Relaxed structures: Mg2Hg2Zn3CdS8

In Mg2Hg2Zn3CdS8, every Cd atom was replaced by Be or Cu. Each began in the structure of Mg2Hg2Zn3CdS8, and the atoms and the lattice relaxed within its symmetry.

Mg2Hg2Zn3CdS8 (Pm), relaxed in r2SCAN (VASP):
{"group": "Pm", "cell": {"a": 6.922, "b": 3.983, "c": 13.304, "beta": 100.05}, "sites": [["Cd", "1b", 0.9162, 0.5, 0.2534], ["Hg", "1a", 0.5828, 0, 0.758], ["Hg", "1b", 0.0864, 0.5, 0.7442], ["Mg", "1a", 0.0065, 0, 0.0009], ["Mg", "1b", 0.4972, 0.5, 0.0081], ["S", "1a", 0.0814, 0, 0.1869], ["S", "1a", 0.478, 0, 0.4345], ["S", "1a", 0.65, 0, 0.9505], ["S", "1a", 0.8839, 0, 0.6721], ["S", "1b", 0.1487, 0.5, 0.9395], ["S", "1b", 0.3969, 0.5, 0.6699], ["S", "1b", 0.5461, 0.5, 0.1952], ["S", "1b", 0.982, 0.5, 0.4465], ["Zn", "1a", 0.4166, 0, 0.2552], ["Zn", "1a", 0.8277, 0, 0.4946], ["Zn", "1b", 0.3334, 0.5, 0.4912]]}

Mg2Hg2Zn3CdS8 (Pm), relaxed in PBEsol (VASP):
{"group": "Pm", "cell": {"a": 6.888, "b": 3.964, "c": 13.217, "beta": 100.06}, "sites": [["Cd", "1b", 0.917, 0.5, 0.2536], ["Hg", "1a", 0.5824, 0, 0.7567], ["Hg", "1b", 0.085, 0.5, 0.7438], ["Mg", "1a", 0.0058, 0, 0.0008], ["Mg", "1b", 0.497, 0.5, 0.008], ["S", "1a", 0.0822, 0, 0.1881], ["S", "1a", 0.4783, 0, 0.4353], ["S", "1a", 0.6491, 0, 0.949], ["S", "1a", 0.8838, 0, 0.6721], ["S", "1b", 0.1479, 0.5, 0.9382], ["S", "1b", 0.3961, 0.5, 0.6705], ["S", "1b", 0.5474, 0.5, 0.1964], ["S", "1b", 0.9823, 0.5, 0.4466], ["Zn", "1a", 0.418, 0, 0.2558], ["Zn", "1a", 0.8276, 0, 0.494], ["Zn", "1b", 0.3336, 0.5, 0.4915]]}

Mg2Hg2BeZn3S8 (Pm), relaxed in PBEsol (VASP):
{"group": "Pm", "cell": {"a": 6.708, "b": 3.87, "c": 13.018, "beta": 100.02}, "sites": [["Be", "1b", 0.9157, 0.5, 0.2578], ["Hg", "1a", 0.5864, 0, 0.7438], ["Hg", "1b", 0.0833, 0.5, 0.7602], ["Mg", "1a", 0.999, 0, 0.0183], ["Mg", "1b", 0.5112, 0.5, 0.0111], ["S", "1a", 0.051, 0, 0.209], ["S", "1a", 0.4774, 0, 0.4334], ["S", "1a", 0.6481, 0, 0.94], ["S", "1a", 0.8971, 0, 0.6637], ["S", "1b", 0.1504, 0.5, 0.9531], ["S", "1b", 0.3797, 0.5, 0.6651], ["S", "1b", 0.588, 0.5, 0.2021], ["S", "1b", 0.9727, 0.5, 0.4211], ["Zn", "1a", 0.4188, 0, 0.2537], ["Zn", "1a", 0.831, 0, 0.4828], ["Zn", "1b", 0.3237, 0.5, 0.4852]]}

Mg2Hg2Zn3CuS8 (Pm), relaxed in PBEsol (VASP):
{"group": "Pm", "cell": {"a": 6.754, "b": 3.887, "c": 13.063, "beta": 99.64}, "sites": [["Cu", "1b", 0.9232, 0.5, 0.2503], ["Hg", "1a", 0.5851, 0, 0.7508], ["Hg", "1b", 0.0832, 0.5, 0.7553], ["Mg", "1a", 0.9995, 0, 0.016], ["Mg", "1b", 0.5024, 0.5, 0.0128], ["S", "1a", 0.0644, 0, 0.2051], ["S", "1a", 0.4795, 0, 0.4341], ["S", "1a", 0.6463, 0, 0.9442], ["S", "1a", 0.891, 0, 0.6653], ["S", "1b", 0.1458, 0.5, 0.9476], ["S", "1b", 0.3864, 0.5, 0.6669], ["S", "1b", 0.5732, 0.5, 0.2012], ["S", "1b", 0.978, 0.5, 0.4288], ["Zn", "1a", 0.418, 0, 0.2529], ["Zn", "1a", 0.8317, 0, 0.4838], ["Zn", "1b", 0.3259, 0.5, 0.4857]]}

Mg2Hg2Zn3CuS8 (Pm), held on the lattice of Mg2Hg2Zn3CdS8, relaxed in r2SCAN (VASP):
{"group": "Pm", "cell": {"a": 6.921, "b": 3.983, "c": 13.303, "beta": 100.05}, "sites": [["Cu", "1b", 0.9236, 0.5, 0.251], ["Hg", "1a", 0.5858, 0, 0.7506], ["Hg", "1b", 0.0849, 0.5, 0.7539], ["Mg", "1a", 0.9999, 0, 0.0134], ["Mg", "1b", 0.5022, 0.5, 0.0114], ["S", "1a", 0.0628, 0, 0.203], ["S", "1a", 0.4793, 0, 0.4341], ["S", "1a", 0.6467, 0, 0.946], ["S", "1a", 0.891, 0, 0.6666], ["S", "1b", 0.1464, 0.5, 0.9482], ["S", "1b", 0.388, 0.5, 0.6678], ["S", "1b", 0.5677, 0.5, 0.1995], ["S", "1b", 0.9785, 0.5, 0.4301], ["Zn", "1a", 0.4174, 0, 0.2533], ["Zn", "1a", 0.8322, 0, 0.4849], ["Zn", "1b", 0.3273, 0.5, 0.4865]]}

Mg2Hg2Zn3CuS8 (Pm), held on the lattice of Mg2Hg2Zn3CdS8, relaxed in PBEsol (VASP):
{"group": "Pm", "cell": {"a": 6.888, "b": 3.964, "c": 13.217, "beta": 100.06}, "sites": [["Cu", "1b", 0.9231, 0.5, 0.251], ["Hg", "1a", 0.5853, 0, 0.7496], ["Hg", "1b", 0.0842, 0.5, 0.7532], ["Mg", "1a", 0.0003, 0, 0.014], ["Mg", "1b", 0.5029, 0.5, 0.0117], ["S", "1a", 0.0627, 0, 0.2048], ["S", "1a", 0.479, 0, 0.4346], ["S", "1a", 0.6466, 0, 0.9443], ["S", "1a", 0.891, 0, 0.6669], ["S", "1b", 0.1464, 0.5, 0.9469], ["S", "1b", 0.3877, 0.5, 0.6682], ["S", "1b", 0.5709, 0.5, 0.2012], ["S", "1b", 0.9778, 0.5, 0.4297], ["Zn", "1a", 0.4174, 0, 0.2534], ["Zn", "1a", 0.8318, 0, 0.4847], ["Zn", "1b", 0.3264, 0.5, 0.4865]]}
